AuCu6Si (P-6m2)

The starting structure is a calculated one from the Alexandria database (agm003770157).

We optimised the atoms and lattice with plane-wave r2SCAN in our DFT code, keeping the symmetry. For comparison we relaxed it with PBEsol (our DFT code).

Computing times, on virtual CPUs of a shared AMD EPYC server
Method | k-points | One run
r2SCAN (our DFT code) | 8×8×9 | 75 s on 1 CPU
PBEsol (our DFT code) | 8×8×9 | 42 s on 1 CPU
TM (VASP) | 8×8×9 | not given
r2SCAN+rVV10 (VASP) | 8×8×9 | not given
HSE06 (our DFT code) | 7×7×7 | 1.8 min on 6 CPUs
One run is the wall time to compute the 8-atom cell from scratch, at fixed geometry with those k-points, plus any analysis of its bands, orbitals and charges, which differs between methods.

The resistivity is only the part that phonons cause in a perfect, ordered crystal, by the Boltzmann equation with harmonic phonons and no thermal expansion. In tests, half of 74 compounds measured 1.1 to 2 times r2SCAN's value, or 1.2 to 2.1 times PBEsol's, in part from their defects. A quarter measured more, carbides often several times as much, and a few about a third less than was computed. Spin-orbit coupling is left out, and can matter with Au: in tests with Ta, W, Re, Ir and Pt, leaving it out put the resistivity 4 to 36% low. The mean over directions is the inverse of the mean conductivity, and is near a polycrystal's value.

Property | Method and value
Formation energy (eV/atom) | r2SCAN gives −0.027, PBEsol gives −0.059
Volume per atom (Å³) | r2SCAN gives 12.41, PBEsol gives 12.24
Resistivity from phonons at 300 K (mean over directions), in μΩ cm | r2SCAN gives 9.32, PBEsol gives 9.15
Bulk modulus (GPa) | PBEsol gives 169

It has no band gap in r2SCAN. It has none in HSE06 either.

At 0 K, r2SCAN finds no imaginary vibration in a supercell of 96 atoms.

{"space_group": "P-6m2 (No. 187)", "abc_angstrom": [5.205, 5.205, 4.231], "angles": [90, 90, 120], "sites": [["Si", "1b", 0, 0, 0.5], ["Cu", "3j", 0.1643, 0.3287, 0], ["Cu", "3k", 0.0126, 0.5063, 0.5], ["Au", "1e", 0.6667, 0.3333, 0]]}